Relaxed structures: Zn2Hg2Se3Te

A uniaxial stress strained Zn2Hg2Se3Te along [100]. Positive strain is tensile. Indices refer to the conventional cell of the ordered crystal (Pm). On the hexagonal axes of the simpler crystal in which Se and Te aren't told apart, [100] is of the type <0001>. The atoms and the rest of the lattice relaxed, so that the only stress is the imposed one.

Zn2Hg2Se3Te (Pm), -2.4% uniaxial strain along [100], relaxed in PBEsol:
{"group": "Pm", "cell": {"a": 6.838, "b": 4.241, "c": 7.336, "beta": 90.05}, "sites": [["Hg", "1a", 0.4866, 0, 0.6511], ["Hg", "1b", 0.4849, 0.5, 0.1777], ["Se", "1a", 0.1057, 0, 0.6646], ["Se", "1a", 0.6447, 0, 0.3285], ["Se", "1b", 0.1029, 0.5, 0.1727], ["Te", "1b", 0.6456, 0.5, 0.835], ["Zn", "1a", 0.001, 0, 0.3351], ["Zn", "1b", 0.025, 0.5, 0.8355]]}

Zn2Hg2Se3Te (Pm), -1.2% uniaxial strain along [100], relaxed in PBEsol:
{"group": "Pm", "cell": {"a": 6.922, "b": 4.223, "c": 7.305, "beta": 90.03}, "sites": [["Hg", "1a", 0.4844, 0, 0.6516], ["Hg", "1b", 0.4836, 0.5, 0.1775], ["Se", "1a", 0.1075, 0, 0.6643], ["Se", "1a", 0.646, 0, 0.3289], ["Se", "1b", 0.1051, 0.5, 0.1726], ["Te", "1b", 0.6473, 0.5, 0.8349], ["Zn", "1a", 0.9991, 0, 0.3347], ["Zn", "1b", 0.0235, 0.5, 0.8355]]}

Zn2Hg2Se3Te (Pm), +1.2% uniaxial strain along [100], relaxed in PBEsol:
{"group": "Pm", "cell": {"a": 7.09, "b": 4.191, "c": 7.248, "beta": 90.01}, "sites": [["Hg", "1a", 0.4802, 0, 0.6526], ["Hg", "1b", 0.4813, 0.5, 0.177], ["Se", "1a", 0.1106, 0, 0.6639], ["Se", "1a", 0.6483, 0, 0.3296], ["Se", "1b", 0.1089, 0.5, 0.1725], ["Te", "1b", 0.6505, 0.5, 0.8345], ["Zn", "1a", 0.9958, 0, 0.3341], ["Zn", "1b", 0.0208, 0.5, 0.8357]]}

Zn2Hg2Se3Te (Pm), +2.4% uniaxial strain along [100], relaxed in PBEsol:
{"group": "Pm", "cell": {"a": 7.174, "b": 4.176, "c": 7.22, "beta": 90.0}, "sites": [["Hg", "1a", 0.4785, 0, 0.347], ["Hg", "1b", 0.4802, 0.5, 0.8231], ["Se", "1a", 0.1121, 0, 0.3363], ["Se", "1a", 0.6494, 0, 0.6701], ["Se", "1b", 0.1105, 0.5, 0.8275], ["Te", "1b", 0.6519, 0.5, 0.1656], ["Zn", "1a", 0.9944, 0, 0.6662], ["Zn", "1b", 0.0197, 0.5, 0.1642]]}

Zn2Hg2Se3Te (Pm), +2.4% uniaxial strain along [100], other dimensions held, relaxed in PBEsol:
{"group": "Pm", "cell": {"a": 7.174, "b": 4.207, "c": 7.276, "beta": 90.02}, "sites": [["Hg", "1a", 0.4797, 0, 0.6533], ["Hg", "1b", 0.4818, 0.5, 0.1768], ["Se", "1a", 0.1117, 0, 0.6637], ["Se", "1a", 0.6483, 0, 0.3303], ["Se", "1b", 0.1102, 0.5, 0.1722], ["Te", "1b", 0.6506, 0.5, 0.8344], ["Zn", "1a", 0.9948, 0, 0.3337], ["Zn", "1b", 0.0196, 0.5, 0.8356]]}
